Magnetic moments of LiCr3Ag4O8 (R-3m)

The starting structure is that of Li4Cr3FeO8 (R-3m), with Fe replaced by Ag, and the Li on one of its sites replaced by Ag.

Method
VASP relaxed the atoms and the lattice in PBE+U, with PBE PAW potentials (Li_sv, O, Cr_pv, Ag), a 520 eV cutoff, Gaussian smearing of 0.05 eV, U = 3.7 eV on Cr d and 5×5×5 k-points along the computed cell's own vectors. r2SCAN was run once at that geometry, with no U, from the same starting spins. Its potential for Cr has the 3p shell in the core. The spins are collinear and spin–orbit coupling is left out, so no moment has an orbital part. An atom's moment is the part within a sphere round it, so the atoms' moments needn't add up to the cell's. In a test, such moments on V to Ni lay typically 0.2 to 0.4 μB from measured ordered moments. In a test, a search of spin orders like the one below ended with antiparallel spins for three in four known antiferromagnets, and with parallel ones for seven in eight ferromagnets.

Computing times, on virtual CPUs of a shared server
Method | k-points | Work | Runs | Total CPU time
PBE+U (VASP) | 5×5×5 | 1 cell of 16 atoms, relaxed | 5 | 2.5 h
r2SCAN (VASP) | 5×5×5 | 1 cell of 16 atoms, fixed geometry | 1 | 36 min
A total includes any relaxation, mostly from another method's geometry, and further runs for band edges, spin states, other properties or references, whose cells and meshes can differ.

A machine-learned potential finds that the relaxed structure, once disturbed, distorts and gains about 77 meV per atom or more. In a metal, r2SCAN tends to overstate moments. The PBE+U formation energy is against the pure elements, each relaxed by the same method but with no U on Cr. It includes the fitted corrections of Wang et al. (2021) that the Materials Project uses: −0.687 eV for each O and −1.999 eV for each Cr. In a test on known compounds, such values lay typically 0.05 eV per atom from measured enthalpies, and over 0.18 in one case of ten. It doesn't show whether the crystal is stable against other compounds.

Results
Net spin moment of the 16-atom cell: PBE+U gives 7.60 μB, r2SCAN gives 7.00 μB
Formation energy: PBE+U gives −1.370 eV/atom
Volume: PBE+U gives 11.67 Å³ per atom

In PBE+U the state given has antiparallel spins that don't cancel, and no gap or one of under 0.1 eV. Its spins started with sizes of 4 μB on Cr. The crystal was first relaxed from a start with parallel spins, and one other pattern of signs was then tried at that geometry. The first state is the one given. The other had antiparallel spins that don't cancel, with a net moment of 2.32 μB for this cell, and lay 7 meV per atom of Cr above it. So small a difference leaves the true order open. The relaxation kept the symmetry of the atoms and their starting spins. Any distortions of under 0.02 Å were then averaged out. r2SCAN reached another spin state than PBE+U did.

Structure
The crystal is trigonal, R-3m (No. 166, hexagonal axes), with a = 6.187 Å, c = 16.891 Å. These and the sites are of the conventional cell, and the computed one has 16 atoms.

Element | Site | Position | Spin moment in PBE+U (μB) | Spin moment in r2SCAN (μB)
Li | 3b | 0, 0, 1/2 | 0.00 | 0.00
O | 6c | 0, 0, 0.2735 | −0.05 | −0.02
O | 18h | 0.1822, 0.3644, 0.0656 | −0.16 | −0.19
Cr | 9e | 0, 1/2, 0 | 2.98 | 2.87
Ag | 9d | 0, 1/2, 1/2 | −0.01 | 0.00
Ag | 3a | 0, 0, 0 | −0.38 | −0.53